Relaxed structures: ZrTi2N3

In ZrTi2N3, one Ti atom in 8 was replaced by Nb, Mo or Sn. All runs used one cell of 24 atoms, in which the atoms and the lattice relaxed.

Nb substituting for Ti in ZrTi2N3 (P-3m1), 1 in 8, relaxed in PBE (VASP):
{"group": "P3m1", "cell": {"a": 6.211, "c": 7.58}, "sites": [["N", "1a", 0, 0, 0.183], ["N", "1b", "1/3", "2/3", 0.4998], ["N", "1c", "2/3", "1/3", 0.8181], ["N", "3d", 0.1695, 0.3391, 0.8196], ["N", "3d", 0.3396, 0.1698, 0.4976], ["N", "3d", 0.5001, 0.0003, 0.1819], ["Nb", "1a", 0, 0, 0.658], ["Ti", "1c", "2/3", "1/3", 0.3415], ["Ti", "3d", 0.0007, 0.5003, 0.6588], ["Ti", "3d", 0.1667, 0.3334, 0.3411], ["Zr", "1b", "1/3", "2/3", 0.0012], ["Zr", "3d", 0.3329, 0.1664, 0.0006]]}

Sn substituting for Ti in ZrTi2N3 (P-3m1), 1 in 8, relaxed in PBE (VASP):
{"group": "P3m1", "cell": {"a": 6.26, "c": 7.617}, "sites": [["N", "1a", 0, 0, 0.1824], ["N", "1b", "1/3", "2/3", 0.5015], ["N", "1c", "2/3", "1/3", 0.8174], ["N", "3d", 0.0005, 0.5003, 0.1832], ["N", "3d", 0.1673, 0.3346, 0.8209], ["N", "3d", 0.3376, 0.1688, 0.4984], ["Sn", "1a", 0, 0, 0.6559], ["Ti", "1c", "2/3", "1/3", 0.3313], ["Ti", "3d", 0.1737, 0.3475, 0.3349], ["Ti", "3d", 0.5006, 0.0013, 0.6591], ["Zr", "1b", "1/3", "2/3", 0.0062], ["Zr", "3d", 0.3389, 0.1695, 0.0053]]}
